Relaxed structures: Ba2RuN2

In Ba2RuN2, every Ba atom was replaced by Ca or Sr. Each began in the structure of Ba2RuN2, and the atoms and the lattice relaxed within its symmetry.

Ba2RuN2 (I4/mmm), relaxed in PBEsol (Quantum ESPRESSO):
{"group": "I4/mmm", "cell": {"a": 4.115, "c": 12.977}, "sites": [["Ba", "4e", 0, 0, 0.3617], ["N", "4e", 0, 0, 0.1389], ["Ru", "2a", 0, 0, 0]]}

Ba2RuN2 (I4/mmm), relaxed in SCAN (VASP):
{"group": "I4/mmm", "cell": {"a": 4.162, "c": 13.044}, "sites": [["Ba", "4e", 0, 0, 0.3614], ["N", "4e", 0, 0, 0.138], ["Ru", "2a", 0, 0, 0]]}

Ba2RuN2 (I4/mmm), relaxed in SCAN+rVV10 (VASP):
{"group": "I4/mmm", "cell": {"a": 4.147, "c": 12.997}, "sites": [["Ba", "4e", 0, 0, 0.3613], ["N", "4e", 0, 0, 0.1389], ["Ru", "2a", 0, 0, 0]]}

Ba2RuN2 (I4/mmm), relaxed in LDA (SIESTA):
{"group": "I4/mmm", "cell": {"a": 4.069, "c": 12.858}, "sites": [["Ba", "4e", 0, 0, 0.3616], ["N", "4e", 0, 0, 0.1404], ["Ru", "2a", 0, 0, 0]]}

Ca2RuN2 (I4/mmm), relaxed in r2SCAN (VASP):
{"group": "I4/mmm", "cell": {"a": 3.633, "c": 12.216}, "sites": [["Ca", "4e", 0, 0, 0.3531], ["N", "4e", 0, 0, 0.1494], ["Ru", "2a", 0, 0, 0]]}

Ca2RuN2 (I4/mmm), relaxed in PBEsol (Quantum ESPRESSO):
{"group": "I4/mmm", "cell": {"a": 3.553, "c": 12.213}, "sites": [["Ca", "4e", 0, 0, 0.3511], ["N", "4e", 0, 0, 0.1501], ["Ru", "2a", 0, 0, 0]]}

Ca2RuN2 (I4/mmm), relaxed in SCAN (VASP):
{"group": "I4/mmm", "cell": {"a": 3.624, "c": 12.148}, "sites": [["Ca", "4e", 0, 0, 0.3538], ["N", "4e", 0, 0, 0.1495], ["Ru", "2a", 0, 0, 0]]}

Ca2RuN2 (I4/mmm), relaxed in SCAN+rVV10 (VASP):
{"group": "I4/mmm", "cell": {"a": 3.618, "c": 12.172}, "sites": [["Ca", "4e", 0, 0, 0.3537], ["N", "4e", 0, 0, 0.1495], ["Ru", "2a", 0, 0, 0]]}

Ca2RuN2 (I4/mmm), relaxed in LDA (SIESTA):
{"group": "I4/mmm", "cell": {"a": 3.484, "c": 12.213}, "sites": [["Ca", "4e", 0, 0, 0.3493], ["N", "4e", 0, 0, 0.151], ["Ru", "2a", 0, 0, 0]]}

Sr2RuN2 (I4/mmm), relaxed in SCAN (VASP):
{"group": "I4/mmm", "cell": {"a": 3.907, "c": 12.574}, "sites": [["N", "4e", 0, 0, 0.1438], ["Ru", "2a", 0, 0, 0], ["Sr", "4e", 0, 0, 0.3585]]}

Sr2RuN2 (I4/mmm), relaxed in SCAN+rVV10 (VASP):
{"group": "I4/mmm", "cell": {"a": 3.891, "c": 12.57}, "sites": [["N", "4e", 0, 0, 0.1442], ["Ru", "2a", 0, 0, 0], ["Sr", "4e", 0, 0, 0.3581]]}

Sr2RuN2 (I4/mmm), held on the lattice of Ba2RuN2, relaxed in r2SCAN (VASP):
{"group": "I4/mmm", "cell": {"a": 4.167, "c": 13.068}, "sites": [["N", "4e", 0, 0, 0.1398], ["Ru", "2a", 0, 0, 0], ["Sr", "4e", 0, 0, 0.3599]]}

Sr2RuN2 (I4/mmm), held on the lattice of Ba2RuN2, relaxed in PBEsol (Quantum ESPRESSO):
{"group": "I4/mmm", "cell": {"a": 4.111, "c": 12.995}, "sites": [["N", "4e", 0, 0, 0.1401], ["Ru", "2a", 0, 0, 0], ["Sr", "4e", 0, 0, 0.3601]]}

Sr2RuN2 (I4/mmm), held on the lattice of Ba2RuN2, relaxed in SCAN (VASP):
{"group": "I4/mmm", "cell": {"a": 4.165, "c": 13.034}, "sites": [["N", "4e", 0, 0, 0.1395], ["Ru", "2a", 0, 0, 0], ["Sr", "4e", 0, 0, 0.3605]]}

Sr2RuN2 (I4/mmm), held on the lattice of Ba2RuN2, relaxed in SCAN+rVV10 (VASP):
{"group": "I4/mmm", "cell": {"a": 4.15, "c": 12.989}, "sites": [["N", "4e", 0, 0, 0.1404], ["Ru", "2a", 0, 0, 0], ["Sr", "4e", 0, 0, 0.3598]]}

Sr2RuN2 (I4/mmm), held on the lattice of Ba2RuN2, relaxed in LDA (SIESTA):
{"group": "I4/mmm", "cell": {"a": 4.066, "c": 12.875}, "sites": [["N", "4e", 0, 0, 0.1418], ["Ru", "2a", 0, 0, 0], ["Sr", "4e", 0, 0, 0.3594]]}
